Relaxed structures: TiGeO4

In TiGeO4 at 5 GPa, every Ge atom was replaced by Si or Zr. Each began in the structure of TiGeO4, and the atoms and the lattice relaxed at 5 GPa within its symmetry.

TiSiO4 (Cmmm), at 5 GPa, relaxed in PBEsol (VASP):
{"group": "Cmmm", "cell": {"a": 6.195, "b": 6.246, "c": 2.774}, "sites": [["O", "4g", 0.2109, 0.5, 0], ["O", "4j", 0, 0.184, 0.5], ["Si", "2a", 0, 0, 0], ["Ti", "2c", 0, 0.5, 0.5]]}

TiZrO4 (Cmmm), at 5 GPa, relaxed in PBEsol (VASP):
{"group": "Cmmm", "cell": {"a": 6.586, "b": 6.646, "c": 3.094}, "sites": [["O", "4h", 0.2064, 0, 0.5], ["O", "4i", 0, 0.3136, 0], ["Ti", "2c", 0, 0.5, 0.5], ["Zr", "2a", 0, 0, 0]]}
